Relaxed structures: Pb5SnS3Se3

In Pb5SnS3Se3, one S atom in 12 (site 1 of 3) was replaced by N, P or Cl. All runs used one cell of 48 atoms, in which the atoms and the lattice relaxed.

Pb5SnS3Se3 (Pmm2), relaxed in r2SCAN:
{"group": "Pmm2", "cell": {"a": 4.269, "b": 6.074, "c": 12.906}, "sites": [["Pb", "1a", 0, 0, 0.013], ["Pb", "1a", 0, 0, 0.3386], ["Pb", "1a", 0, 0, 0.6651], ["Pb", "1d", 0.5, 0.5, 0.5088], ["Pb", "1d", 0.5, 0.5, 0.8339], ["S", "1b", 0, 0.5, 0.6589], ["S", "1c", 0.5, 0, 0.1664], ["S", "1c", 0.5, 0, 0.4942], ["Se", "1b", 0, 0.5, 0.3242], ["Se", "1b", 0, 0.5, 0.9967], ["Se", "1c", 0.5, 0, 0.829], ["Sn", "1d", 0.5, 0.5, 0.171]]}

Pb5SnS3Se3 (Pmm2), relaxed in PBEsol:
{"group": "Pmm2", "cell": {"a": 4.194, "b": 5.995, "c": 12.743}, "sites": [["Pb", "1a", 0, 0, 0.0089], ["Pb", "1a", 0, 0, 0.3347], ["Pb", "1a", 0, 0, 0.6614], ["Pb", "1d", 0.5, 0.5, 0.5045], ["Pb", "1d", 0.5, 0.5, 0.8287], ["S", "1b", 0, 0.5, 0.6644], ["S", "1c", 0.5, 0, 0.1692], ["S", "1c", 0.5, 0, 0.4977], ["Se", "1b", 0, 0.5, 0.0018], ["Se", "1b", 0, 0.5, 0.329], ["Se", "1c", 0.5, 0, 0.8326], ["Sn", "1d", 0.5, 0.5, 0.1671]]}

Pb5SnS3Se3 (Pmm2), relaxed in r2SCAN+rVV10:
{"group": "Pmm2", "cell": {"a": 4.248, "b": 6.04, "c": 12.785}, "sites": [["Pb", "1a", 0, 0, 0.0104], ["Pb", "1a", 0, 0, 0.336], ["Pb", "1a", 0, 0, 0.663], ["Pb", "1d", 0.5, 0.5, 0.5068], ["Pb", "1d", 0.5, 0.5, 0.8315], ["S", "1b", 0, 0.5, 0.6617], ["S", "1c", 0.5, 0, 0.1679], ["S", "1c", 0.5, 0, 0.4961], ["Se", "1b", 0, 0.5, 0.327], ["Se", "1b", 0, 0.5, 0.9992], ["Se", "1c", 0.5, 0, 0.831], ["Sn", "1d", 0.5, 0.5, 0.1693]]}

Pb5SnS3Se3 (Pmm2), relaxed in HSE06:
{"group": "Pmm2", "cell": {"a": 4.268, "b": 6.057, "c": 12.85}, "sites": [["Pb", "1a", 0, 0, 0.0106], ["Pb", "1a", 0, 0, 0.3361], ["Pb", "1a", 0, 0, 0.663], ["Pb", "1d", 0.5, 0.5, 0.5068], ["Pb", "1d", 0.5, 0.5, 0.8315], ["S", "1b", 0, 0.5, 0.6615], ["S", "1c", 0.5, 0, 0.1677], ["S", "1c", 0.5, 0, 0.4962], ["Se", "1b", 0, 0.5, 0.3273], ["Se", "1b", 0, 0.5, 0.9994], ["Se", "1c", 0.5, 0, 0.8307], ["Sn", "1d", 0.5, 0.5, 0.1691]]}

N substituting for S (site 1 of 3) in Pb5SnS3Se3 (Pmm2), 1 in 12, relaxed in r2SCAN:
{"group": "Fmm2", "cell": {"a": 12.087, "b": 16.949, "c": 25.63}, "sites": [["N", "4a", 0, 0, 0.9043], ["Pb", "8b", 0.25, 0.25, 0.0825], ["Pb", "8b", 0.25, 0.25, 0.2486], ["Pb", "8b", 0.25, 0.25, 0.42], ["Pb", "8c", 0, 0.1105, 0.8447], ["Pb", "8c", 0, 0.121, 0.4961], ["Pb", "8c", 0, 0.1218, 0.34], ["Pb", "8c", 0, 0.125, 0.9996], ["Pb", "8d", 0.2048, 0, 0.9192], ["Pb", "8d", 0.2484, 0, 0.2462], ["Pb", "8d", 0.2496, 0, 0.584], ["S", "4a", 0, 0, 0.4156], ["S", "8c", 0, 0.2497, 0.9171], ["S", "16e", 0.2487, 0.1258, 0.0009], ["S", "16e", 0.2497, 0.125, 0.6656], ["Se", "4a", 0, 0, 0.0828], ["Se", "4a", 0, 0, 0.2478], ["Se", "4a", 0, 0, 0.5826], ["Se", "4a", 0, 0, 0.7447], ["Se", "8c", 0, 0.2468, 0.0804], ["Se", "8c", 0, 0.2493, 0.7456], ["Se", "16e", 0.2497, 0.1241, 0.3338], ["Sn", "8c", 0, 0.1263, 0.6685], ["Sn", "8c", 0, 0.1274, 0.1681]]}

N substituting for S (site 1 of 3) in Pb5SnS3Se3 (Pmm2), 1 in 12, relaxed in PBEsol:
{"group": "Fmm2", "cell": {"a": 11.934, "b": 16.737, "c": 25.203}, "sites": [["N", "4a", 0, 0, 0.9179], ["Pb", "8b", 0.25, 0.25, 0.082], ["Pb", "8b", 0.25, 0.25, 0.2475], ["Pb", "8b", 0.25, 0.25, 0.4197], ["Pb", "8c", 0, 0.1103, 0.8451], ["Pb", "8c", 0, 0.1129, 0.9914], ["Pb", "8c", 0, 0.123, 0.4963], ["Pb", "8c", 0, 0.1232, 0.3374], ["Pb", "8d", 0.2211, 0, 0.9197], ["Pb", "8d", 0.2497, 0, 0.5838], ["Pb", "8d", 0.2498, 0, 0.2457], ["S", "4a", 0, 0, 0.4169], ["S", "8c", 0, 0.2482, 0.917], ["S", "16e", 0.2498, 0.1243, 0.0006], ["S", "16e", 0.2499, 0.1257, 0.6651], ["Se", "4a", 0, 0, 0.0857], ["Se", "4a", 0, 0, 0.249], ["Se", "4a", 0, 0, 0.5837], ["Se", "4a", 0, 0, 0.7473], ["Se", "8c", 0, 0.2464, 0.7502], ["Se", "8c", 0, 0.2465, 0.0822], ["Se", "16e", 0.2497, 0.1248, 0.8334], ["Sn", "8c", 0, 0.1282, 0.6667], ["Sn", "8c", 0, 0.1285, 0.1668]]}

N substituting for S (site 1 of 3) in Pb5SnS3Se3 (Pmm2), 1 in 12, relaxed in r2SCAN+rVV10:
{"group": "Fmm2", "cell": {"a": 12.012, "b": 16.85, "c": 25.422}, "sites": [["N", "4a", 0, 0, 0.9086], ["Pb", "8b", 0.25, 0.25, 0.0825], ["Pb", "8b", 0.25, 0.25, 0.2484], ["Pb", "8b", 0.25, 0.25, 0.4197], ["Pb", "8c", 0, 0.1099, 0.8455], ["Pb", "8c", 0, 0.1212, 0.9971], ["Pb", "8c", 0, 0.1216, 0.496], ["Pb", "8c", 0, 0.1223, 0.3388], ["Pb", "8d", 0.2104, 0, 0.9197], ["Pb", "8d", 0.2488, 0, 0.2462], ["Pb", "8d", 0.2495, 0, 0.584], ["S", "4a", 0, 0, 0.4158], ["S", "8c", 0, 0.2489, 0.917], ["S", "16e", 0.2491, 0.1251, 0.0007], ["S", "16e", 0.2498, 0.1253, 0.6654], ["Se", "4a", 0, 0, 0.0839], ["Se", "4a", 0, 0, 0.2483], ["Se", "4a", 0, 0, 0.583], ["Se", "4a", 0, 0, 0.7453], ["Se", "8c", 0, 0.2459, 0.0804], ["Se", "8c", 0, 0.2483, 0.7471], ["Se", "16e", 0.2499, 0.1243, 0.3336], ["Sn", "8c", 0, 0.1268, 0.668], ["Sn", "8c", 0, 0.128, 0.1676]]}

N substituting for S (site 1 of 3) in Pb5SnS3Se3 (Pmm2), 1 in 12, relaxed in HSE06:
{"group": "Fmm2", "cell": {"a": 12.057, "b": 16.947, "c": 25.693}, "sites": [["N", "4a", 0, 0, 0.9007], ["Pb", "8b", 0.25, 0.25, 0.0822], ["Pb", "8b", 0.25, 0.25, 0.2484], ["Pb", "8b", 0.25, 0.25, 0.4205], ["Pb", "8c", 0, 0.1102, 0.8441], ["Pb", "8c", 0, 0.121, 0.4962], ["Pb", "8c", 0, 0.1216, 0.3408], ["Pb", "8c", 0, 0.1273, 0.0011], ["Pb", "8d", 0.2029, 0, 0.9183], ["Pb", "8d", 0.2483, 0, 0.2464], ["Pb", "8d", 0.2497, 0, 0.5837], ["S", "4a", 0, 0, 0.4158], ["S", "8c", 0, 0.2494, 0.4177], ["S", "16e", 0.2485, 0.1262, 0.0009], ["S", "16e", 0.2499, 0.1248, 0.6657], ["Se", "4a", 0, 0, 0.0826], ["Se", "4a", 0, 0, 0.2474], ["Se", "4a", 0, 0, 0.5835], ["Se", "4a", 0, 0, 0.7441], ["Se", "8c", 0, 0.247, 0.081], ["Se", "8c", 0, 0.2496, 0.2444], ["Se", "16e", 0.2496, 0.124, 0.3339], ["Sn", "8c", 0, 0.1258, 0.6686], ["Sn", "8c", 0, 0.1268, 0.1685]]}

P substituting for S (site 1 of 3) in Pb5SnS3Se3 (Pmm2), 1 in 12, relaxed in r2SCAN:
{"group": "Fmm2", "cell": {"a": 12.122, "b": 17.015, "c": 25.674}, "sites": [["P", "4a", 0, 0, 0.9176], ["Pb", "8b", 0.25, 0.25, 0.0827], ["Pb", "8b", 0.25, 0.25, 0.2468], ["Pb", "8b", 0.25, 0.25, 0.4196], ["Pb", "8c", 0, 0.1207, 0.8381], ["Pb", "8c", 0, 0.1214, 0.9961], ["Pb", "8c", 0, 0.1238, 0.497], ["Pb", "8c", 0, 0.1239, 0.3366], ["Pb", "8d", 0.2424, 0, 0.9196], ["Pb", "8d", 0.2494, 0, 0.7462], ["Pb", "8d", 0.2496, 0, 0.0833], ["S", "4a", 0, 0, 0.4173], ["S", "8c", 0, 0.2484, 0.4174], ["S", "16e", 0.2496, 0.1251, 0.501], ["S", "16e", 0.25, 0.1253, 0.6654], ["Se", "4a", 0, 0, 0.0835], ["Se", "4a", 0, 0, 0.2481], ["Se", "4a", 0, 0, 0.5853], ["Se", "4a", 0, 0, 0.7499], ["Se", "8c", 0, 0.2477, 0.5867], ["Se", "8c", 0, 0.2479, 0.2465], ["Se", "16e", 0.2498, 0.1252, 0.3335], ["Sn", "8c", 0, 0.1266, 0.6661], ["Sn", "8c", 0, 0.1266, 0.1668]]}

P substituting for S (site 1 of 3) in Pb5SnS3Se3 (Pmm2), 1 in 12, relaxed in PBEsol:
{"group": "Fmm2", "cell": {"a": 11.977, "b": 16.826, "c": 25.336}, "sites": [["P", "4a", 0, 0, 0.9174], ["Pb", "8b", 0.25, 0.25, 0.0827], ["Pb", "8b", 0.25, 0.25, 0.2467], ["Pb", "8b", 0.25, 0.25, 0.4197], ["Pb", "8c", 0, 0.1213, 0.838], ["Pb", "8c", 0, 0.1217, 0.9962], ["Pb", "8c", 0, 0.124, 0.4973], ["Pb", "8c", 0, 0.124, 0.3366], ["Pb", "8d", 0.2427, 0, 0.9197], ["Pb", "8d", 0.2497, 0, 0.746], ["Pb", "8d", 0.2498, 0, 0.0835], ["S", "4a", 0, 0, 0.4172], ["S", "8c", 0, 0.249, 0.4172], ["S", "16e", 0.2496, 0.1251, 0.5011], ["S", "16e", 0.25, 0.1252, 0.6652], ["Se", "4a", 0, 0, 0.0843], ["Se", "4a", 0, 0, 0.2482], ["Se", "4a", 0, 0, 0.585], ["Se", "4a", 0, 0, 0.7491], ["Se", "8c", 0, 0.2484, 0.5853], ["Se", "8c", 0, 0.2486, 0.248], ["Se", "16e", 0.2498, 0.1252, 0.3333], ["Sn", "8c", 0, 0.1264, 0.6665], ["Sn", "8c", 0, 0.1264, 0.1667]]}

P substituting for S (site 1 of 3) in Pb5SnS3Se3 (Pmm2), 1 in 12, relaxed in r2SCAN+rVV10:
{"group": "Fmm2", "cell": {"a": 12.05, "b": 16.929, "c": 25.509}, "sites": [["P", "4a", 0, 0, 0.9175], ["Pb", "8b", 0.25, 0.25, 0.0827], ["Pb", "8b", 0.25, 0.25, 0.2469], ["Pb", "8b", 0.25, 0.25, 0.4197], ["Pb", "8c", 0, 0.1211, 0.838], ["Pb", "8c", 0, 0.1216, 0.9962], ["Pb", "8c", 0, 0.1239, 0.4972], ["Pb", "8c", 0, 0.124, 0.3365], ["Pb", "8d", 0.2425, 0, 0.9197], ["Pb", "8d", 0.2495, 0, 0.7461], ["Pb", "8d", 0.2497, 0, 0.0835], ["S", "4a", 0, 0, 0.4172], ["S", "8c", 0, 0.2488, 0.4173], ["S", "16e", 0.2496, 0.1251, 0.501], ["S", "16e", 0.25, 0.1252, 0.6653], ["Se", "4a", 0, 0, 0.0838], ["Se", "4a", 0, 0, 0.2481], ["Se", "4a", 0, 0, 0.5851], ["Se", "4a", 0, 0, 0.7495], ["Se", "8c", 0, 0.2479, 0.586], ["Se", "8c", 0, 0.2482, 0.2473], ["Se", "16e", 0.2498, 0.1252, 0.3334], ["Sn", "8c", 0, 0.1265, 0.6664], ["Sn", "8c", 0, 0.1265, 0.1667]]}

P substituting for S (site 1 of 3) in Pb5SnS3Se3 (Pmm2), 1 in 12, relaxed in HSE06:
{"group": "Fmm2", "cell": {"a": 12.095, "b": 17.06, "c": 25.591}, "sites": [["P", "4a", 0, 0, 0.9175], ["Pb", "8b", 0.25, 0.25, 0.0826], ["Pb", "8b", 0.25, 0.25, 0.2468], ["Pb", "8b", 0.25, 0.25, 0.4197], ["Pb", "8c", 0, 0.1201, 0.838], ["Pb", "8c", 0, 0.1208, 0.9961], ["Pb", "8c", 0, 0.1239, 0.4968], ["Pb", "8c", 0, 0.124, 0.3369], ["Pb", "8d", 0.2431, 0, 0.9197], ["Pb", "8d", 0.2498, 0, 0.7461], ["Pb", "8d", 0.2499, 0, 0.0834], ["S", "4a", 0, 0, 0.4173], ["S", "8c", 0, 0.2482, 0.4175], ["S", "16e", 0.2498, 0.1253, 0.501], ["S", "16e", 0.2499, 0.125, 0.6654], ["Se", "4a", 0, 0, 0.0834], ["Se", "4a", 0, 0, 0.2477], ["Se", "4a", 0, 0, 0.5855], ["Se", "4a", 0, 0, 0.7498], ["Se", "8c", 0, 0.2474, 0.5866], ["Se", "8c", 0, 0.2475, 0.2464], ["Se", "16e", 0.25, 0.1253, 0.3335], ["Sn", "8c", 0, 0.1268, 0.666], ["Sn", "8c", 0, 0.1268, 0.167]]}

Cl substituting for S (site 1 of 3) in Pb5SnS3Se3 (Pmm2), 1 in 12, relaxed in r2SCAN:
{"group": "Fmm2", "cell": {"a": 12.178, "b": 17.149, "c": 25.702}, "sites": [["Cl", "4a", 0, 0, 0.9167], ["Pb", "8b", 0.25, 0.25, 0.0842], ["Pb", "8b", 0.25, 0.25, 0.245], ["Pb", "8b", 0.25, 0.25, 0.4197], ["Pb", "8c", 0, 0.1266, 0.3347], ["Pb", "8c", 0, 0.1268, 0.4988], ["Pb", "8c", 0, 0.1317, 0.0011], ["Pb", "8c", 0, 0.1325, 0.8322], ["Pb", "8d", 0.2375, 0, 0.4197], ["Pb", "8d", 0.2496, 0, 0.2464], ["Pb", "8d", 0.2498, 0, 0.5829], ["S", "4a", 0, 0, 0.4176], ["S", "8c", 0, 0.2498, 0.9176], ["S", "16e", 0.2496, 0.1251, 0.5013], ["S", "16e", 0.25, 0.1246, 0.6656], ["Se", "4a", 0, 0, 0.0859], ["Se", "4a", 0, 0, 0.2481], ["Se", "4a", 0, 0, 0.5853], ["Se", "4a", 0, 0, 0.7471], ["Se", "8c", 0, 0.2488, 0.0836], ["Se", "8c", 0, 0.2497, 0.7493], ["Se", "16e", 0.25, 0.1248, 0.334], ["Sn", "8c", 0, 0.1214, 0.6667], ["Sn", "8c", 0, 0.1215, 0.1661]]}

Cl substituting for S (site 1 of 3) in Pb5SnS3Se3 (Pmm2), 1 in 12, relaxed in PBEsol:
{"group": "Fmm2", "cell": {"a": 12.032, "b": 16.931, "c": 25.386}, "sites": [["Cl", "4a", 0, 0, 0.9166], ["Pb", "8b", 0.25, 0.25, 0.0841], ["Pb", "8b", 0.25, 0.25, 0.2454], ["Pb", "8b", 0.25, 0.25, 0.4199], ["Pb", "8c", 0, 0.1264, 0.3353], ["Pb", "8c", 0, 0.1266, 0.4988], ["Pb", "8c", 0, 0.131, 0.0012], ["Pb", "8c", 0, 0.1319, 0.8321], ["Pb", "8d", 0.2385, 0, 0.42], ["Pb", "8d", 0.2498, 0, 0.2463], ["Pb", "8d", 0.2498, 0, 0.5833], ["S", "4a", 0, 0, 0.4173], ["S", "8c", 0, 0.2498, 0.4173], ["S", "16e", 0.2499, 0.1251, 0.5012], ["S", "16e", 0.25, 0.1247, 0.6654], ["Se", "4a", 0, 0, 0.0845], ["Se", "4a", 0, 0, 0.2484], ["Se", "4a", 0, 0, 0.5847], ["Se", "4a", 0, 0, 0.7484], ["Se", "8c", 0, 0.2496, 0.2482], ["Se", "8c", 0, 0.2497, 0.0845], ["Se", "16e", 0.2499, 0.1248, 0.8337], ["Sn", "8c", 0, 0.1221, 0.1665], ["Sn", "8c", 0, 0.1223, 0.6666]]}

Cl substituting for S (site 1 of 3) in Pb5SnS3Se3 (Pmm2), 1 in 12, relaxed in r2SCAN+rVV10:
{"group": "Fmm2", "cell": {"a": 12.106, "b": 17.047, "c": 25.553}, "sites": [["Cl", "4a", 0, 0, 0.9164], ["Pb", "8b", 0.25, 0.25, 0.0843], ["Pb", "8b", 0.25, 0.25, 0.2454], ["Pb", "8b", 0.25, 0.25, 0.4198], ["Pb", "8c", 0, 0.1264, 0.335], ["Pb", "8c", 0, 0.1266, 0.4989], ["Pb", "8c", 0, 0.1311, 0.0011], ["Pb", "8c", 0, 0.1321, 0.8322], ["Pb", "8d", 0.2383, 0, 0.4199], ["Pb", "8d", 0.2497, 0, 0.2466], ["Pb", "8d", 0.2498, 0, 0.5832], ["S", "4a", 0, 0, 0.4174], ["S", "8c", 0, 0.2499, 0.9173], ["S", "16e", 0.2497, 0.125, 0.5012], ["S", "16e", 0.25, 0.1247, 0.6654], ["Se", "4a", 0, 0, 0.0853], ["Se", "4a", 0, 0, 0.2482], ["Se", "4a", 0, 0, 0.5849], ["Se", "4a", 0, 0, 0.7475], ["Se", "8c", 0, 0.249, 0.0839], ["Se", "8c", 0, 0.2499, 0.7488], ["Se", "16e", 0.25, 0.1248, 0.8338], ["Sn", "8c", 0, 0.1219, 0.1663], ["Sn", "8c", 0, 0.122, 0.6667]]}

Cl substituting for S (site 1 of 3) in Pb5SnS3Se3 (Pmm2), 1 in 12, relaxed in HSE06:
{"group": "Fmm2", "cell": {"a": 12.145, "b": 17.095, "c": 25.775}, "sites": [["Cl", "4a", 0, 0, 0.9167], ["Pb", "8b", 0.25, 0.25, 0.0842], ["Pb", "8b", 0.25, 0.25, 0.245], ["Pb", "8b", 0.25, 0.25, 0.4197], ["Pb", "8c", 0, 0.1266, 0.3348], ["Pb", "8c", 0, 0.1269, 0.4988], ["Pb", "8c", 0, 0.1319, 0.0011], ["Pb", "8c", 0, 0.1328, 0.8321], ["Pb", "8d", 0.2373, 0, 0.4197], ["Pb", "8d", 0.2497, 0, 0.2464], ["Pb", "8d", 0.2498, 0, 0.5828], ["S", "4a", 0, 0, 0.4175], ["S", "8c", 0, 0.2499, 0.9176], ["S", "16e", 0.2496, 0.1251, 0.5012], ["S", "16e", 0.25, 0.1246, 0.6657], ["Se", "4a", 0, 0, 0.0858], ["Se", "4a", 0, 0, 0.248], ["Se", "4a", 0, 0, 0.5853], ["Se", "4a", 0, 0, 0.747], ["Se", "8c", 0, 0.2488, 0.0835], ["Se", "8c", 0, 0.2497, 0.7492], ["Se", "16e", 0.2499, 0.1249, 0.3341], ["Sn", "8c", 0, 0.1214, 0.6667], ["Sn", "8c", 0, 0.1215, 0.1661]]}
